Trigonal K2LiAs from first principles

K2LiAs was derived from K2LiP (R3m) by replacing P by As. Relaxed with PBEsol (VASP) in place of PBEsol (Quantum ESPRESSO), this cell has proportions that differ by 3%, so its geometry is uncertain.

Method
Structure relaxed by r2SCAN in the program VASP. Relaxed separately: the hybrid HSE06 (VASP).

Computing times, on virtual CPUs of a shared Intel Xeon server
Method | k-points | One run
r2SCAN (VASP) | 7×7×7 | not given
r2SCAN+D3(BJ) (GPAW) | 7×7×7 | 3.6 min on 2 CPUs
HSEsol (VASP) | 3×3×3 | not given
HSE06 (VASP) | 3×3×3 | not given
One run is the wall time to compute the 4-atom cell from scratch, at fixed geometry with those k-points, plus any analysis of its bands, orbitals and charges, which differs between methods. Semilocal runs correct the energies, forces and stresses of HSEsol (VASP) and HSE06 (VASP) for a coarse k-mesh, and a single run's time leaves them out.

A mobility here is the drift mobility that phonons alone allow, with no impurities, defects or alloy disorder; a Hall mobility can be 0.6 to 2 times that. It is from the Boltzmann equation at the r2SCAN geometry, with bands fitted to a separate HSE06 run and spin–orbit coupling added. The phonons and couplings are PBEsol's, as the program for them takes no meta-GGA. The phonons are adjusted to match the speeds of sound and zone-centre vibrations of r2SCAN (VASP), and PBEsol's permittivity is lowered by a rule tuned to measured ones. In tests with r2SCAN the mobility was 0.7 to 1.2 times the highest measured one for the purest crystals (Si, Ge, GaAs and InP). Across 33 crystals this ratio was typically 1.3, as it was with PBEsol, and between 0.8 and 5 in four cases out of five. A change of under about 10% can be numerical. The HSE06 k-mesh is coarse, which can put its gap about 0.05 eV off.

Properties
Band gap (eV): r2SCAN gives 0.83, HSE06 gives 0.67
Formation energy (eV/atom): r2SCAN gives −0.528, HSE06 gives −0.450
Volume per atom (Å³): r2SCAN gives 29.43, HSE06 gives 31.04
Electron mobility at 300 K (mean over directions), in cm²/(V s): r2SCAN gives 255

In r2SCAN the gap is direct; the valence edge is mainly As p; the conduction edge is mainly As s and K s. In VASP, PBEsol gives a band gap of 0.23 eV (while in Quantum ESPRESSO it gives 0.34 eV) and a volume per atom of 29.90 Å³ (while in Quantum ESPRESSO it gives 29.11 Å³). PBEsol in the program Quantum ESPRESSO disagrees on the band gap, giving 0.34 eV. All-electron WC in the program FLEUR disagrees on the band gap, giving 0.38 eV. OFR2 in the program VASP has no result, as its relaxation didn't settle in 14 steps.

Stability
At 0 K, r2SCAN finds no imaginary vibration at the zone centre.

Structure
data_K2LiAs
_symmetry_space_group_name_H-M 'R3m'
_symmetry_Int_Tables_number 160
_cell_length_a 4.893
_cell_length_b 4.893
_cell_length_c 17.031
_cell_angle_alpha 90
_cell_angle_beta 90
_cell_angle_gamma 120
loop_
_atom_site_label
_atom_site_fract_x
_atom_site_fract_y
_atom_site_fract_z
Li1 0 0 0.4246
As1 0 0 0.7552
K1 0 0 0.9833
K2 0 0 0.1919